Relaxed structures: Mg4SeTe3

Films of Mg4SeTe3 with (11-20) faces were cut to different thicknesses. Each has the bulk's composition, and bare surfaces. Indices refer to the conventional cell of the ordered crystal (P3m1). The in-plane lattice was held at the bulk's, and all atoms relaxed.

The (11-20) surface of Mg4SeTe3 (P3m1), 4.5 Å film, relaxed in PBE:
16
Lattice="7.8313 0 0 0 14.6789 0 0 0 15.2607" pbc="T T F"
Te 1.377 1.109 6.213
Te 1.364 8.379 6.218
Te 6.352 12.09 6.218
Se 6.586 4.749 6.595
Mg 0.919 3.62 7.244
Mg 0.769 10.871 7.231
Mg 6.965 14.576 7.24
Mg 6.994 7.138 7.294
Mg 4.835 3.62 8.016
Mg 3.078 7.138 7.966
Mg 4.684 10.871 8.03
Mg 3.049 14.576 8.021
Se 2.671 4.749 8.666
Te 5.293 1.109 9.047
Te 5.279 8.379 9.043
Te 2.436 12.09 9.043

The (11-20) surface of Mg4SeTe3 (P3m1), 6.8 Å film, relaxed in PBE:
24
Lattice="7.8313 0 0 0 14.6789 0 0 0 17.5214" pbc="T T F"
Te 1.497 1.085 6.281
Te 1.477 8.178 6.281
Te 6.33 11.969 6.268
Se 6.464 4.635 6.569
Mg 6.898 7.078 6.926
Mg 0.88 10.782 6.888
Mg 6.944 14.57 6.879
Mg 0.92 3.659 7.018
Mg 2.54 0.275 8.761
Te 5.269 1.096 8.761
Mg 5.237 3.99 8.761
Se 2.585 4.674 8.761
Mg 2.529 7.341 8.761
Te 5.222 8.337 8.761
Mg 5.256 11.237 8.761
Te 2.517 12.056 8.761
Mg 0.92 3.659 10.503
Mg 6.898 7.078 10.595
Mg 0.88 10.782 10.634
Mg 6.944 14.57 10.643
Se 6.464 4.635 10.952
Te 1.497 1.085 11.24
Te 1.477 8.178 11.241
Te 6.33 11.969 11.254

The (11-20) surface of Mg4SeTe3 (P3m1), 9.0 Å film, relaxed in PBE:
32
Lattice="7.8313 0 0 0 14.6789 0 0 0 19.7821" pbc="T T F"
Te 1.443 1.072 6.213
Te 1.443 8.175 6.196
Te 6.371 11.969 6.219
Se 6.513 4.614 6.64
Mg 0.843 10.723 7.003
Mg 6.973 14.522 7.034
Mg 6.965 7.033 7.085
Mg 0.899 3.556 7.227
Mg 2.591 0.194 8.573
Mg 2.579 7.304 8.582
Mg 5.209 11.145 8.597
Mg 5.208 3.976 8.735
Te 5.248 1.107 8.831
Se 2.607 4.677 8.834
Te 5.223 8.29 8.84
Te 2.535 12.028 8.786
Se 6.523 4.677 10.949
Te 1.307 8.29 10.942
Te 1.333 1.107 10.952
Mg 1.292 3.976 11.047
Te 6.451 12.028 10.996
Mg 6.507 0.194 11.209
Mg 6.495 7.304 11.2
Mg 1.293 11.145 11.185
Mg 4.815 3.556 12.555
Mg 3.049 7.033 12.697
Mg 3.058 14.522 12.748
Mg 4.759 10.723 12.779
Se 2.597 4.614 13.142
Te 5.359 1.072 13.569
Te 5.359 8.175 13.586
Te 2.455 11.969 13.563

The (11-20) surface of Mg4SeTe3 (P3m1), 11.3 Å film, relaxed in PBE:
40
Lattice="7.8313 0 0 0 14.6789 0 0 0 22.0428" pbc="T T F"
Te 1.474 1.057 6.25
Te 1.469 8.13 6.22
Te 6.361 11.937 6.21
Se 6.509 4.569 6.709
Mg 0.847 10.696 6.941
Mg 6.963 7.001 7.028
Mg 6.976 14.503 6.952
Mg 0.908 3.532 7.258
Mg 2.57 0.188 8.648
Mg 2.572 7.283 8.642
Mg 5.223 11.144 8.623
Te 5.235 1.085 8.722
Te 5.209 8.294 8.728
Te 2.544 12.017 8.704
Mg 5.219 3.942 8.83
Se 2.625 4.661 8.858
Mg 6.512 0.15 11.021
Te 1.319 1.141 11.021
Mg 1.295 4.004 11.021
Se 6.527 4.678 11.021
Mg 6.482 7.295 11.021
Te 1.315 8.22 11.021
Mg 1.295 11.06 11.021
Te 6.474 12.001 11.021
Mg 5.219 3.942 13.212
Se 2.625 4.661 13.185
Te 5.235 1.085 13.321
Te 5.209 8.294 13.315
Te 2.544 12.017 13.339
Mg 2.57 0.188 13.394
Mg 2.572 7.283 13.401
Mg 5.223 11.144 13.42
Mg 0.908 3.532 14.785
Mg 6.963 7.001 15.014
Mg 0.847 10.696 15.102
Mg 6.976 14.503 15.09
Se 6.509 4.569 15.334
Te 1.474 1.057 15.793
Te 1.469 8.13 15.823
Te 6.361 11.937 15.833
